Relaxed structures: Se

In pure Se, one Se atom in 27 was replaced by P, S or As. All runs used one cell of 27 atoms, in which the atoms and the lattice relaxed.

P substituting for Se in Se (P3121), 1 in 27, relaxed in r2SCAN+D3(BJ) (VASP):
27
Lattice="0 7.3323 5.0744 -6.4227 3.5951 -4.9797 -6.4227 -3.5951 4.9797" pbc="T T T"
P -5.36 3.611 -3.309
Se -6.779 4.45 -1.739
Se -6.85 2.769 0.018
Se -2.601 2.78 0.067
Se -4.748 6.451 0.091
Se -11.25 2.464 0.179
Se -6.779 10.104 0.195
Se -7.547 0.016 1.67
Se -3.465 0.016 1.67
Se -9.764 3.531 1.701
Se -5.433 3.601 1.721
Se -1.179 3.692 1.745
Se -7.601 7.267 1.69
Se -3.341 7.428 1.735
Se -11.171 4.508 3.345
Se -4.828 8.495 3.256
Se -4.87 0.727 3.409
Se -9.016 0.878 3.358
Se -6.934 4.51 3.351
Se -2.674 4.545 3.391
Se -9.024 8.179 3.369
Se -2.674 2.819 5.024
Se -4.87 6.637 5.006
Se -6.934 2.854 5.064
Se -9.016 6.486 5.058
Se -5.433 3.762 6.695
Se -6.85 4.595 8.397

P substituting for Se in Se (P3121), 1 in 27, relaxed in PBE+D3(BJ) (VASP):
27
Lattice="0 6.9946 5.1514 -6.0722 3.427 -5.0515 -6.0722 -3.427 5.0515" pbc="T T T"
P -5.01 3.443 -3.357
Se -6.463 4.318 -1.772
Se -6.537 2.578 0.021
Se -2.524 2.593 0.048
Se -4.549 6.058 0.07
Se -10.657 2.345 0.175
Se -6.463 9.562 0.21
Se -7.051 0.016 1.695
Se -3.122 0.016 1.695
Se -9.138 3.422 1.742
Se -5.063 3.463 1.739
Se -7.117 6.945 1.737
Se -3.066 7.03 1.748
Se -1.045 3.508 1.752
Se -4.585 8.107 3.315
Se -4.594 0.828 3.419
Se -8.577 0.933 3.388
Se -10.621 4.394 3.42
Se -6.589 4.396 3.414
Se -2.576 4.402 3.438
Se -8.596 7.86 3.442
Se -6.589 2.63 5.127
Se -2.576 2.624 5.104
Se -4.594 6.198 5.122
Se -8.577 6.093 5.153
Se -5.063 3.563 6.802
Se -6.537 4.448 8.521

S substituting for Se in Se (P3121), 1 in 27, relaxed in r2SCAN+D3(BJ) (VASP) (doubtful):
27
Lattice="0 7.4593 4.9863 -6.5141 3.7382 -4.9976 -6.5141 -3.7382 4.9976" pbc="T T T"
S -5.671 3.736 -3.333
Se -6.993 4.57 -1.735
Se -11.335 2.877 0.011
Se -7.008 2.88 -0.035
Se -2.656 2.901 -0.004
Se -9.159 6.608 -0.013
Se -4.821 6.611 -0.013
Se -6.993 10.362 0.056
Se -5.535 3.721 1.642
Se -7.694 -0.002 1.665
Se -3.379 -0.002 1.665
Se -9.859 3.743 1.663
Se -1.175 3.747 1.658
Se -7.689 7.446 1.66
Se -3.344 7.451 1.655
Se -9.176 0.849 3.319
Se -4.848 0.834 3.342
Se -11.335 4.583 3.331
Se -7.003 4.575 3.318
Se -2.645 4.586 3.331
Se -9.171 8.293 3.322
Se -4.821 8.317 3.307
Se -7.003 2.881 4.997
Se -9.176 6.606 4.997
Se -4.848 6.621 4.974
Se -5.535 3.734 6.674
Se -7.008 4.575 8.35
